Relaxed structures: AsP

Sheets with different numbers of (100) layers were taken from layered AsP, stacked as in the bulk. Indices refer to the conventional cell of the ordered crystal (C2). Each sheet stands free in vacuum, and its atoms and in-plane lattice relaxed.

AsP (C2), relaxed in PBE+D3(BJ) (GPAW):
{"group": "C2", "cell": {"a": 10.532, "b": 10.684, "c": 4.172, "beta": 90.41}, "sites": [["As", "4c", 0.1152, 0.8409, 0.9432], ["As", "4c", 0.1157, 0.332, 0.5746], ["As", "4c", 0.117, 0.6603, 0.5621], ["P", "4c", 0.1031, 0.1607, 0.9379], ["P", "4c", 0.1042, 0.4979, 0.956], ["P", "4c", 0.1044, 0.0083, 0.5654]]}

A sheet of AsP (C2), 1 layer, relaxed in PBE+D3(BJ) (GPAW):
12
Lattice="10.5622 0 0 0 4.4519 0 0 0 15.4612" pbc="T T F"
As 3.588 2.536 6.53
As 7.059 2.596 6.541
As 1.676 4.143 6.539
P 10.472 2.554 6.657
P 8.87 4.12 6.665
P 5.302 4.197 6.651
P 5.302 0.255 8.81
P 8.87 0.332 8.796
P 10.472 1.898 8.804
As 1.676 0.309 8.923
As 3.588 1.916 8.931
As 7.059 1.856 8.92

A sheet of AsP (C2), 2 layers, relaxed in PBE+D3(BJ) (GPAW):
24
Lattice="10.6333 0 0 0 4.344 0 0 0 20.7286" pbc="T T F"
As 3.614 2.444 6.521
As 7.109 2.503 6.54
As 1.685 4.038 6.534
P 10.539 2.459 6.682
P 8.929 4.02 6.701
P 5.34 4.096 6.674
P 5.333 0.211 8.846
P 8.928 0.295 8.843
P 10.551 1.851 8.844
As 1.695 0.269 8.931
As 7.099 1.808 8.934
As 3.612 1.869 8.943
As 8.929 2.508 11.785
As 1.782 2.569 11.794
As 7.012 4.108 11.798
P 5.234 2.526 11.885
P 3.612 4.082 11.885
P 0.016 4.165 11.883
P 3.613 0.357 14.028
P 5.223 1.918 14.046
P 0.023 0.281 14.054
As 7.001 0.339 14.195
As 1.792 1.874 14.189
As 8.931 1.933 14.208

A sheet of AsP (C2), 3 layers, relaxed in PBE+D3(BJ) (GPAW):
36
Lattice="10.6673 0 0 0 4.2991 0 0 0 25.9961" pbc="T T F"
As 3.626 2.408 6.528
As 7.131 2.467 6.541
As 1.692 4 6.556
P 10.573 2.425 6.685
P 8.956 3.982 6.719
P 5.357 4.055 6.7
P 5.352 0.201 8.874
P 8.956 0.283 8.865
As 7.124 1.795 8.94
P 10.584 1.836 8.851
As 1.699 0.256 8.955
As 3.622 1.853 8.954
As 1.787 2.526 11.797
As 8.963 2.464 11.781
As 7.03 4.048 11.796
P 5.245 2.475 11.913
P 3.625 4.032 11.924
P 0.017 4.117 11.909
P 0.017 0.247 14.087
P 3.625 0.332 14.073
P 5.245 1.89 14.083
As 7.03 0.316 14.2
As 1.787 1.838 14.199
As 8.963 1.901 14.215
As 3.622 2.512 17.042
As 1.699 4.108 17.041
P 10.584 2.529 17.145
As 7.124 2.569 17.056
P 8.956 4.082 17.131
P 5.352 4.163 17.122
P 5.357 0.309 19.296
P 8.956 0.382 19.277
P 10.573 1.939 19.311
As 1.692 0.364 19.44
As 7.131 1.898 19.455
As 3.626 1.956 19.468
